Relaxed structures: Hf2Ni9Al

One point defect at a time was put into Hf2Ni9Al: Al vacancy; Ni vacancy (site 4 of 4). The perfect cell has 48 atoms. Its lattice was held, and the atoms relaxed.

Hf2Ni9Al (P4/mmm), relaxed in r2SCAN:
{"group": "P4/mmm", "cell": {"a": 3.659, "c": 10.781}, "sites": [["Al", "1a", 0, 0, 0], ["Hf", "2g", 0, 0, 0.3259], ["Ni", "1c", 0.5, 0.5, 0], ["Ni", "2e", 0, 0.5, 0.5], ["Ni", "2h", 0.5, 0.5, 0.3278], ["Ni", "4i", 0, 0.5, 0.1549]]}

Hf2Ni9Al (P4/mmm), relaxed in r2SCAN+rVV10:
{"group": "P4/mmm", "cell": {"a": 3.646, "c": 10.748}, "sites": [["Al", "1a", 0, 0, 0], ["Hf", "2g", 0, 0, 0.326], ["Ni", "1c", 0.5, 0.5, 0], ["Ni", "2e", 0, 0.5, 0.5], ["Ni", "2h", 0.5, 0.5, 0.3279], ["Ni", "4i", 0, 0.5, 0.155]]}

A neutral Al vacancy in Hf2Ni9Al (P4/mmm), 48-atom cell, spin-polarized, relaxed in r2SCAN:
{"group": "I4/mmm", "cell": {"a": 7.318, "c": 21.562}, "sites": [["Al", "2b", 0, 0, 0.5], ["Al", "4c", 0, 0.5, 0], ["Hf", "4e", 0, 0, 0.1635], ["Hf", "4e", 0, 0, 0.3362], ["Hf", "8g", 0, 0.5, 0.1609], ["Ni", "8h", 0.2492, 0.2492, 0], ["Ni", "16m", 0.2499, 0.2499, 0.1638], ["Ni", "16n", 0, 0.2436, 0.0748], ["Ni", "16n", 0, 0.2489, 0.4231], ["Ni", "16n", 0, 0.252, 0.25]]}

A neutral Al vacancy in Hf2Ni9Al (P4/mmm), 48-atom cell, spin-polarized, relaxed in PBEsol:
{"group": "I4/mmm", "cell": {"a": 7.29, "c": 21.531}, "sites": [["Al", "2b", 0, 0, 0.5], ["Al", "4c", 0, 0.5, 0], ["Hf", "4e", 0, 0, 0.1632], ["Hf", "4e", 0, 0, 0.3361], ["Hf", "8g", 0, 0.5, 0.1609], ["Ni", "8h", 0.2497, 0.2497, 0.5], ["Ni", "16m", 0.2499, 0.2499, 0.1641], ["Ni", "16n", 0, 0.2438, 0.0752], ["Ni", "16n", 0, 0.2491, 0.4225], ["Ni", "16n", 0, 0.2517, 0.2499]]}

A neutral Al vacancy in Hf2Ni9Al (P4/mmm), 48-atom cell, spin-polarized, relaxed in r2SCAN+rVV10:
{"group": "I4/mmm", "cell": {"a": 7.293, "c": 21.496}, "sites": [["Al", "2b", 0, 0, 0.5], ["Al", "4c", 0, 0.5, 0], ["Hf", "4e", 0, 0, 0.1635], ["Hf", "4e", 0, 0, 0.3362], ["Hf", "8g", 0, 0.5, 0.1608], ["Ni", "8h", 0.2491, 0.2491, 0], ["Ni", "16m", 0.2499, 0.2499, 0.1638], ["Ni", "16n", 0, 0.2433, 0.0748], ["Ni", "16n", 0, 0.249, 0.4231], ["Ni", "16n", 0, 0.252, 0.25]]}

A neutral Ni vacancy (site 4 of 4) in Hf2Ni9Al (P4/mmm), 48-atom cell, relaxed in r2SCAN:
{"group": "Imm2", "cell": {"a": 7.318, "b": 7.318, "c": 21.562}, "sites": [["Al", "4c", 0.241, 0, 0.2525], ["Al", "4c", 0.2496, 0.5, 0.2492], ["Hf", "4c", 0.2408, 0, 0.4089], ["Hf", "4c", 0.2469, 0, 0.9137], ["Hf", "4c", 0.2488, 0.5, 0.0869], ["Hf", "4c", 0.2489, 0.5, 0.587], ["Ni", "2a", 0, 0, 0.0004], ["Ni", "2a", 0, 0, 0.1731], ["Ni", "2a", 0, 0, 0.4987], ["Ni", "2a", 0, 0, 0.6723], ["Ni", "2a", 0, 0, 0.8275], ["Ni", "2b", 0, 0.5, 0.1724], ["Ni", "2b", 0, 0.5, 0.3283], ["Ni", "2b", 0, 0.5, 0.5007], ["Ni", "2b", 0, 0.5, 0.674], ["Ni", "2b", 0, 0.5, 0.8263], ["Ni", "2b", 0, 0.5, 0.9977], ["Ni", "4d", 0, 0.2488, 0.5862], ["Ni", "4d", 0, 0.249, 0.2518], ["Ni", "4d", 0, 0.2492, 0.7499], ["Ni", "4d", 0, 0.2495, 0.086], ["Ni", "4d", 0, 0.2548, 0.4148], ["Ni", "4d", 0, 0.2549, 0.9138], ["Ni", "8e", 0.248, 0.2451, 0.8272], ["Ni", "8e", 0.2493, 0.2487, 0.1731], ["Ni", "8e", 0.2497, 0.2526, 0.9994]]}

A neutral Ni vacancy (site 4 of 4) in Hf2Ni9Al (P4/mmm), 48-atom cell, relaxed in PBEsol:
{"group": "Imm2", "cell": {"a": 7.29, "b": 7.29, "c": 21.531}, "sites": [["Al", "4c", 0.2407, 0, 0.2527], ["Al", "4c", 0.2498, 0.5, 0.2492], ["Hf", "4c", 0.2407, 0, 0.4091], ["Hf", "4c", 0.2467, 0, 0.914], ["Hf", "4c", 0.2488, 0.5, 0.0867], ["Hf", "4c", 0.2489, 0.5, 0.5869], ["Ni", "2a", 0, 0, 0.0005], ["Ni", "2a", 0, 0, 0.1727], ["Ni", "2a", 0, 0, 0.4988], ["Ni", "2a", 0, 0, 0.6718], ["Ni", "2a", 0, 0, 0.828], ["Ni", "2b", 0, 0.5, 0.172], ["Ni", "2b", 0, 0.5, 0.3287], ["Ni", "2b", 0, 0.5, 0.5007], ["Ni", "2b", 0, 0.5, 0.6735], ["Ni", "2b", 0, 0.5, 0.8268], ["Ni", "2b", 0, 0.5, 0.9977], ["Ni", "4d", 0, 0.2489, 0.586], ["Ni", "4d", 0, 0.2494, 0.2518], ["Ni", "4d", 0, 0.2495, 0.0857], ["Ni", "4d", 0, 0.2495, 0.75], ["Ni", "4d", 0, 0.2549, 0.415], ["Ni", "4d", 0, 0.2551, 0.9141], ["Ni", "8e", 0.2481, 0.245, 0.8277], ["Ni", "8e", 0.2494, 0.2487, 0.1727], ["Ni", "8e", 0.2497, 0.2526, 0.9994]]}

A neutral Ni vacancy (site 4 of 4) in Hf2Ni9Al (P4/mmm), 48-atom cell, relaxed in r2SCAN+rVV10:
{"group": "Imm2", "cell": {"a": 7.293, "b": 7.293, "c": 21.496}, "sites": [["Al", "4c", 0.2407, 0, 0.2526], ["Al", "4c", 0.2498, 0.5, 0.2492], ["Hf", "4c", 0.2405, 0, 0.4088], ["Hf", "4c", 0.2468, 0, 0.9138], ["Hf", "4c", 0.2487, 0.5, 0.0868], ["Hf", "4c", 0.2488, 0.5, 0.587], ["Ni", "2a", 0, 0, 0.0005], ["Ni", "2a", 0, 0, 0.173], ["Ni", "2a", 0, 0, 0.4988], ["Ni", "2a", 0, 0, 0.6722], ["Ni", "2a", 0, 0, 0.8276], ["Ni", "2b", 0, 0.5, 0.1724], ["Ni", "2b", 0, 0.5, 0.3283], ["Ni", "2b", 0, 0.5, 0.5007], ["Ni", "2b", 0, 0.5, 0.674], ["Ni", "2b", 0, 0.5, 0.8264], ["Ni", "2b", 0, 0.5, 0.9977], ["Ni", "4d", 0, 0.2488, 0.5862], ["Ni", "4d", 0, 0.2489, 0.2519], ["Ni", "4d", 0, 0.2493, 0.7499], ["Ni", "4d", 0, 0.2495, 0.0859], ["Ni", "4d", 0, 0.2548, 0.4148], ["Ni", "4d", 0, 0.255, 0.9139], ["Ni", "8e", 0.2481, 0.2451, 0.8273], ["Ni", "8e", 0.2494, 0.2487, 0.173], ["Ni", "8e", 0.2497, 0.2526, 0.9994]]}
